AuGaSn (F-43m)

AuGaSn was derived from NiGaSn (F-43m) by replacing Ni by Au.

How was it computed?
r2SCAN: meta-GGA DFT, gave the structure
PBEsol: plane-wave DFT, relaxed for itself

Computing times, on virtual CPUs of a shared AMD EPYC server
Method | k-points | One run
r2SCAN | 11×11×11 | 29 s on 1 CPU
PBEsol | 11×11×11 | 15 s on 1 CPU
r2SCAN+rVV10 | 11×11×11 | 17 s on 1 CPU
HSE06 | 9×9×9 | 39 s on 4 CPUs
One run is the wall time to compute the 3-atom cell from scratch, at fixed geometry with those k-points, plus any analysis of its bands, orbitals and charges, which differs between methods.

The plasma energy is the unscreened one, from the bands' slopes on the Fermi surface, which was sampled on a fine grid of its own, and not on the k-mesh. It is not the plasmon's energy, which is shifted by transitions between bands. Among metals that have been measured, Drude fits to optical data mostly come within 10% of such values for simple and noble metals. They are up to about 40% lower for transition metals and their compounds, and lower still for strongly correlated ones. Spin-orbit coupling can matter with Au: in tests on metals with 5d elements, it lowered the plasma energy by 5% typically and 17% at most. The resistivity is only the part that phonons cause in a perfect, ordered crystal, by the Boltzmann equation with harmonic phonons and no thermal expansion. In tests, half of 74 compounds measured 1.1 to 2 times r2SCAN's value, or 1.2 to 2.1 times PBEsol's, in part from their defects. A quarter measured more, carbides often several times as much, and a few about a third less than was computed. Spin-orbit coupling is left out, and can matter with Au: in tests with Ta, W, Re, Ir and Pt, leaving it out put the resistivity 4 to 36% low.

Where are the atoms?
The crystal is cubic (F-43m). Its primitive cell in JSON:
{"lattice_angstrom": [[0.0, 3.2105, 3.2105], [3.2105, 0.0, 3.2105], [3.2105, 3.2105, 0.0]], "species": ["Au", "Ga", "Sn"], "fractional": [[0.0, 0.0, 0.0], [0.75, 0.75, 0.75], [0.25, 0.25, 0.25]]}

What does the calculation predict?
Formation energy (eV/atom): r2SCAN gives −0.112, PBEsol gives −0.181
Volume per atom (Å³): r2SCAN gives 22.06, PBEsol gives 21.80
Resistivity from phonons at 300 K (mean over directions), in μΩ cm: r2SCAN gives 16.2, PBEsol gives 15.0
Drude plasma energy (mean over directions), in eV: r2SCAN gives 6.99, PBEsol gives 6.96

It has no band gap in r2SCAN, and the states at the Fermi level are mainly Sn p and Ga p. It has none in HSE06 either.

What is known of its stability?
At 0 K, r2SCAN finds no imaginary vibration in a supercell of 192 atoms.